Relaxed structures: ZrTiMoSi6

In ZrTiMoSi6, every Ti atom was replaced by V or Hf. Each began in the structure of ZrTiMoSi6, and the atoms and the lattice relaxed within its symmetry.

ZrTiMoSi6 (P2), relaxed in PBE (CP2K):
{"group": "P2", "cell": {"a": 4.799, "b": 6.623, "c": 4.802, "beta": 119.36}, "sites": [["Mo", "1c", 0.5, 0.9995, 0], ["Si", "2e", 0.1567, 0.6686, 0.841], ["Si", "2e", 0.1596, 0.0059, 0.3309], ["Si", "2e", 0.313, 0.3254, 0.1525], ["Ti", "1b", 0, 0.335, 0.5], ["Zr", "1d", 0.5, 0.6656, 0.5]]}

ZrVMoSi6 (P2), relaxed in PBE (CP2K):
{"group": "P2", "cell": {"a": 4.742, "b": 6.54, "c": 4.763, "beta": 119.13}, "sites": [["Mo", "1b", 0, 0.002, 0.5], ["Si", "2e", 0.152, 0.6732, 0.3179], ["Si", "2e", 0.1604, 0.336, 0.8463], ["Si", "2e", 0.3275, 0.9907, 0.1534], ["V", "1c", 0.5, 0.6647, 0], ["Zr", "1d", 0.5, 0.3335, 0.5]]}

ZrHfMoSi6 (P2), relaxed in PBE (CP2K):
{"group": "P2", "cell": {"a": 4.851, "b": 6.705, "c": 4.897, "beta": 119.57}, "sites": [["Hf", "1b", 0, 0.3356, 0.5], ["Mo", "1c", 0.5, 0.0008, 0], ["Si", "2e", 0.1602, 0.6752, 0.8464], ["Si", "2e", 0.1643, 0.0005, 0.3282], ["Si", "2e", 0.3131, 0.3241, 0.154], ["Zr", "1d", 0.5, 0.664, 0.5]]}
